Magnetic moments of Ag2MnAlF7 (Ima2)

The starting structure is that of Na2MgAlF7 (Ima2), with Mg replaced by Mn, and Na replaced by Ag.

VASP relaxed the atoms and the lattice in PBE+U, with PBE PAW potentials (F, Al, Mn_pv, Ag), a 520 eV cutoff, Gaussian smearing of 0.05 eV, U = 3.9 eV on Mn d and 4×4×4 k-points along the computed cell's own vectors. r2SCAN was run once at that geometry, with no U, from the same starting spins. The spins are collinear and spin–orbit coupling is left out, so no moment has an orbital part. An atom's moment is the part within a sphere round it, so the atoms' moments needn't add up to the cell's. In a test, such moments on V to Ni lay typically 0.2 to 0.4 μB from measured ordered moments. In a test, a search of spin orders like the one below ended with antiparallel spins for three in four known antiferromagnets, and with parallel ones for seven in eight ferromagnets.

Computing times, on virtual CPUs of a shared Intel Xeon server
Method | k-points | Work | Runs | Total CPU time
PBE+U (VASP) | 4×4×4 | 1 cell of 22 atoms, relaxed | 5 | 2.4 h
r2SCAN (VASP) | 4×4×4 | 1 cell of 22 atoms, fixed geometry | 1 | 88 min
A total includes any relaxation, mostly from another method's geometry, and further runs for band edges, spin states, other properties or references, whose cells and meshes can differ.

The PBE+U formation energy is against the pure elements, each relaxed by the same method but with no U on Mn. It includes the fitted corrections of Wang et al. (2021) that the Materials Project uses: −0.462 eV for each F and −1.668 eV for each Mn. In a test on known compounds, such values lay typically 0.05 eV per atom from measured enthalpies, and over 0.18 in one case of ten. It doesn't show whether the crystal is stable against other compounds.

The crystal is orthorhombic (Ima2). Its 22-atom cell in fractional coordinates:
a, b, c = 7.529, 7.529, 7.529 Å; α, β, γ = 91.52°, 117.8°, 120.47°
F 0.5164 0.9765 0.3225
F 0.654 0.1939 0.6775
F 0.654 0.4765 0.9601
F 0.5164 0.6939 0.0399
F 0.1655 0.6279 0.3222
F 0.3057 0.8433 0.6778
F 0.3057 0.1279 0.9624
F 0.1655 0.3433 0.0376
F 0.0299 0.6584 0.8715
F 0.7868 0.1584 0.1285
F 0.6238 0.4963 0.297
F 0.1994 0.3268 0.703
F 0.1994 0.9963 0.3726
F 0.6238 0.8268 0.6274
Al 0.41 0.41 0
Al 0.41 0.91 0.5
Mn 0.9113 0.4092 0.0021
Mn 0.4071 0.9092 0.9979
Ag 0.8948 0.9184 0.4764
Ag 0.442 0.4184 0.5236
Ag 0.9142 0.9142 0
Ag 0.9142 0.4142 0.5

Spin moments in μB, in the same order of atoms:
PBE+U: −0.02 0.02 0.02 −0.02 0.02 −0.02 −0.02 0.02 0.00 0.00 0.00 0.00 0.00 0.00 0.00 0.00 4.68 −4.68 0.00 0.00 0.00 0.00
r2SCAN: −0.02 0.02 0.02 −0.02 0.02 −0.02 −0.02 0.02 0.00 0.00 0.00 0.00 0.00 0.00 0.00 0.00 4.62 −4.62 0.00 0.00 0.00 0.00

Net spin moment of the 22-atom cell: PBE+U gives 0.00 μB, r2SCAN gives 0.00 μB
Formation energy: PBE+U gives −2.672 eV/atom
Volume: PBE+U gives 13.88 Å³ per atom

In PBE+U the state given has antiparallel spins that cancel, and a gap at the computed k-points. Its spins started with sizes of 5 μB on Mn. The crystal was first relaxed from a start with parallel spins, and one other pattern of signs was then tried at that geometry. That lay 5 meV per atom of Mn below the first state, so it was relaxed in its turn and is the one given. The first had parallel spins, with a net moment of 10.00 μB for this cell. So small a difference leaves the true order open. The relaxation kept the symmetry of the atoms and their starting spins. Any distortions of under 0.02 Å were then averaged out.